Relaxed structures: SiC

Biaxial strain was applied to SiC in the (0001) plane. Positive strain is tensile. The atoms and the rest of the lattice relaxed, so that the only stress is the imposed one.

SiC (R3m), +4.5% biaxial strain in the (0001) plane, relaxed in PBEsol (VASP):
{"group": "R3m", "cell": {"a": 3.219, "c": 97.393}, "sites": [["C", "3a", 0, 0, 0.0194], ["C", "3a", 0, 0, 0.0963], ["C", "3a", 0, 0, 0.1733], ["C", "3a", 0, 0, 0.2502], ["C", "3a", 0, 0, 0.327], ["C", "3a", 0, 0, 0.3783], ["C", "3a", 0, 0, 0.4809], ["C", "3a", 0, 0, 0.5322], ["C", "3a", 0, 0, 0.6347], ["C", "3a", 0, 0, 0.7373], ["C", "3a", 0, 0, 0.7886], ["C", "3a", 0, 0, 0.8911], ["C", "3a", 0, 0, 0.9424], ["Si", "3a", 0, 0, 0.0768], ["Si", "3a", 0, 0, 0.1537], ["Si", "3a", 0, 0, 0.2307], ["Si", "3a", 0, 0, 0.3075], ["Si", "3a", 0, 0, 0.3589], ["Si", "3a", 0, 0, 0.4614], ["Si", "3a", 0, 0, 0.5127], ["Si", "3a", 0, 0, 0.6153], ["Si", "3a", 0, 0, 0.7178], ["Si", "3a", 0, 0, 0.7691], ["Si", "3a", 0, 0, 0.8717], ["Si", "3a", 0, 0, 0.923], ["Si", "3a", 0, 0, 0.9999]]}

SiC (R3m), +4.5% biaxial strain in the (0001) plane, other dimensions held, relaxed in PBEsol (VASP):
{"group": "R3m", "cell": {"a": 3.219, "c": 98.236}, "sites": [["C", "3a", 0, 0, 0.0194], ["C", "3a", 0, 0, 0.0963], ["C", "3a", 0, 0, 0.1732], ["C", "3a", 0, 0, 0.2502], ["C", "3a", 0, 0, 0.327], ["C", "3a", 0, 0, 0.3783], ["C", "3a", 0, 0, 0.4808], ["C", "3a", 0, 0, 0.5321], ["C", "3a", 0, 0, 0.6347], ["C", "3a", 0, 0, 0.7372], ["C", "3a", 0, 0, 0.7886], ["C", "3a", 0, 0, 0.8911], ["C", "3a", 0, 0, 0.9424], ["Si", "3a", 0, 0, 0.0768], ["Si", "3a", 0, 0, 0.1538], ["Si", "3a", 0, 0, 0.2307], ["Si", "3a", 0, 0, 0.3076], ["Si", "3a", 0, 0, 0.3589], ["Si", "3a", 0, 0, 0.4614], ["Si", "3a", 0, 0, 0.5127], ["Si", "3a", 0, 0, 0.6153], ["Si", "3a", 0, 0, 0.7178], ["Si", "3a", 0, 0, 0.7691], ["Si", "3a", 0, 0, 0.8717], ["Si", "3a", 0, 0, 0.923], ["Si", "3a", 0, 0, 0.9999]]}
